Relaxed structures: CdZn4Se4Te

Films of CdZn4Se4Te with (010) faces were cut to different thicknesses. Each has the bulk's composition, and bare surfaces. Indices refer to the conventional cell of the ordered crystal (Imm2). The in-plane lattice was held at the bulk's, and all atoms relaxed.

The (010) surface of CdZn4Se4Te (Imm2), 4.1 Å film, relaxed in HSE06:
20
Lattice="4.1405 0 0 0 29.4485 0 0 0 15.0556" pbc="T T F"
Te 0 22.032 5.897
Se 0 4.064 6.256
Se 0 15.986 6.445
Se 0 10.066 6.452
Se 0 27.752 6.475
Zn 2.07 3.088 7.081
Cd 2.07 20.724 7.116
Zn 2.07 14.973 7.211
Zn 2.07 26.759 7.268
Zn 2.07 9.16 7.369
Zn 0 23.884 7.687
Zn 0 0.249 7.844
Zn 0 12.035 7.788
Cd 0 5.999 7.94
Zn 0 17.812 7.975
Se 2.07 1.262 8.611
Se 2.07 13.028 8.581
Se 2.07 24.79 8.604
Se 2.07 18.789 8.8
Te 2.07 7.308 9.159

The (010) surface of CdZn4Se4Te (Imm2), 4.1 Å film, relaxed in PBEsol:
20
Lattice="4.0919 0 0 0 29.1029 0 0 0 15.0556" pbc="T T F"
Te 0 21.773 5.906
Se 0 4.006 6.236
Se 0 9.949 6.439
Se 0 15.804 6.431
Se 0 27.429 6.47
Zn 2.046 3.053 7.094
Cd 2.046 20.473 7.142
Zn 2.046 14.803 7.219
Zn 2.046 26.446 7.281
Zn 2.046 9.055 7.373
Zn 0 23.607 7.683
Zn 0 0.251 7.837
Zn 0 11.895 7.775
Cd 0 5.922 7.913
Zn 0 17.604 7.961
Se 2.046 1.252 8.625
Se 2.046 12.878 8.585
Se 2.046 24.5 8.617
Se 2.046 18.557 8.82
Te 2.046 7.222 9.15

The (010) surface of CdZn4Se4Te (Imm2), 4.1 Å film, relaxed in r2SCAN:
20
Lattice="4.1181 0 0 0 29.3148 0 0 0 15.0556" pbc="T T F"
Te 0 21.943 5.897
Se 0 4.028 6.247
Se 0 15.912 6.446
Se 0 10.021 6.452
Se 0 27.625 6.485
Zn 2.059 3.07 7.086
Cd 2.059 20.631 7.137
Zn 2.059 14.908 7.216
Zn 2.059 26.639 7.278
Zn 2.059 9.126 7.375
Zn 0 23.783 7.681
Zn 0 0.251 7.84
Zn 0 11.982 7.777
Cd 0 5.974 7.919
Zn 0 17.728 7.97
Se 2.059 1.255 8.609
Se 2.059 12.967 8.571
Se 2.059 24.678 8.604
Se 2.059 18.685 8.808
Te 2.059 7.285 9.158

The (010) surface of CdZn4Se4Te (Imm2), 6.2 Å film, relaxed in HSE06:
30
Lattice="4.1405 0 0 0 29.4485 0 0 0 17.1111" pbc="T T F"
Te 0 22.338 6.176
Se 0 4.023 6.295
Se 0 10.506 6.395
Se 0 16.08 6.403
Se 0 27.945 6.404
Cd 2.07 20.706 6.841
Zn 2.07 2.921 6.885
Zn 2.07 9.35 6.873
Zn 2.07 14.95 6.926
Zn 2.07 26.815 6.935
Se 2.07 1.154 8.556
Cd 0 5.428 8.556
Te 2.07 7.348 8.556
Zn 0 11.713 8.556
Se 2.07 13.144 8.556
Zn 0 17.303 8.556
Se 2.07 18.735 8.556
Zn 0 23.548 8.556
Se 2.07 25.003 8.556
Zn 0 29.17 8.556
Zn 2.07 2.921 10.226
Zn 2.07 9.35 10.238
Zn 2.07 14.95 10.185
Zn 2.07 26.815 10.176
Cd 2.07 20.706 10.27
Se 0 10.506 10.716
Se 0 16.08 10.708
Se 0 27.945 10.707
Se 0 4.023 10.817
Te 0 22.338 10.935

The (010) surface of CdZn4Se4Te (Imm2), 6.2 Å film, relaxed in PBEsol:
30
Lattice="4.0919 0 0 0 29.1029 0 0 0 17.1111" pbc="T T F"
Te 0 22.094 6.194
Se 0 3.982 6.292
Se 0 10.39 6.402
Se 0 15.891 6.409
Se 0 27.635 6.412
Zn 2.046 2.904 6.931
Zn 2.046 9.249 6.925
Cd 2.046 20.474 6.902
Zn 2.046 14.778 6.975
Zn 2.046 26.521 6.985
Se 2.046 1.129 8.556
Cd 0 5.332 8.556
Te 2.046 7.243 8.556
Zn 0 11.549 8.556
Se 2.046 12.962 8.556
Zn 0 17.066 8.556
Se 2.046 18.482 8.556
Zn 0 23.26 8.556
Se 2.046 24.698 8.556
Zn 0 28.814 8.556
Zn 2.046 14.778 10.136
Zn 2.046 26.521 10.126
Zn 2.046 2.904 10.18
Zn 2.046 9.249 10.186
Cd 2.046 20.474 10.209
Se 0 10.39 10.709
Se 0 15.891 10.703
Se 0 27.635 10.7
Se 0 3.982 10.82
Te 0 22.094 10.917

The (010) surface of CdZn4Se4Te (Imm2), 6.2 Å film, relaxed in r2SCAN:
30
Lattice="4.1181 0 0 0 29.3148 0 0 0 17.1111" pbc="T T F"
Te 0 22.258 6.184
Se 0 3.985 6.29
Se 0 10.465 6.404
Se 0 15.998 6.408
Se 0 27.825 6.41
Zn 2.059 2.905 6.906
Zn 2.059 9.323 6.905
Cd 2.059 20.619 6.871
Zn 2.059 14.885 6.951
Zn 2.059 26.71 6.96
Se 2.059 1.139 8.556
Cd 0 5.378 8.556
Te 2.059 7.313 8.556
Zn 0 11.656 8.556
Se 2.059 13.076 8.556
Zn 0 17.203 8.556
Se 2.059 18.625 8.556
Zn 0 23.448 8.556
Se 2.059 24.896 8.556
Zn 0 29.03 8.556
Zn 2.059 2.905 10.205
Zn 2.059 9.323 10.206
Zn 2.059 14.885 10.16
Cd 2.059 20.619 10.24
Zn 2.059 26.71 10.151
Se 0 10.465 10.707
Se 0 15.998 10.703
Se 0 27.825 10.701
Se 0 3.985 10.821
Te 0 22.258 10.927
